Hexagonal Sr2AgAu3Al6 from first principles

Sr2AgAu3Al6 was built from SrCu2Al3 (P6/mmm) by replacing Cu by Pd, then replacing Pd by Ag, then replacing 75% of the Ag by Au in an ordered pattern.

Our DFT code relaxed the cell in r2SCAN, with our DFT code's soft PAW datasets, plane waves to 500 eV, Gaussian smearing of 0.1 eV. A copy was also relaxed with the hybrid HSE06 (our DFT code), PBEsol (our DFT code) and the machine-learned potential PET-OMAD-S.

Computing times, on virtual CPUs of a shared Intel Xeon server
Method | k-points | One run
r2SCAN (our DFT code) | 6×6×4 | 2.7 min on 1 CPU
PBEsol (our DFT code) | 6×6×4 | 65 s on 1 CPU
r2SCAN+SOC (our DFT code) | 6×6×4 | 4.6 min on 6 CPUs
MS-PBEl (VASP) | 6×6×4 | not given
HSE06 (our DFT code) | 6×6×4 | 1.8 min on 6 CPUs
PET-OMAD-S | n/a | under 1 s on 1 CPU
One run is the wall time to compute the 12-atom cell from scratch, at fixed geometry with those k-points, plus any analysis of its bands, orbitals and charges, which differs between methods.

HSE06 tends to make a metal's bands too wide and its moments too large, so a GGA is often nearer to measurement. The density of states is a broadened average over interpolated bands, and can be 20% or more from the value at the Fermi level itself.

The crystal is hexagonal (P-6m2). Its primitive cell in POSCAR format:
Sr2AgAu3Al6
1.0
5.6534 0 0
-2.8267 4.896 0
0 0 8.659
Al Au Ag Sr
6 3 1 2
Direct
0.4999 0.9997 0.2481
0.4999 0.9997 0.7519
0.4999 0.5001 0.2481
0.4999 0.5001 0.7519
0.0003 0.5001 0.2481
0.0003 0.5001 0.7519
0.3333 0.6667 0
0.3333 0.6667 0.5
0.6667 0.3333 0
0.6667 0.3333 0.5
0 0 0
0 0 0.5

Property | r2SCAN | HSE06 | PBEsol | PET-OMAD-S
Formation energy (eV/atom) | −0.515 | −0.482 | −0.499 | −0.476
Volume per atom (Å³) | 19.97 | 20.07 | 19.63 | 19.51
Bulk modulus (GPa) | n/a | 81 | 85 | 81
Density of states within 0.4 eV of E_F (states/eV per atom) | 0.30 | 0.26 | 0.33 | n/a
Shear modulus (GPa) | n/a | 47 | 46 | 44
Debye temperature from elasticity (K) | n/a | 312 | 309 | 300

It has no band gap in r2SCAN, and the states at the Fermi level are mainly Al p. It has none in HSE06 either.

At 0 K, r2SCAN finds no imaginary vibration at the zone centre.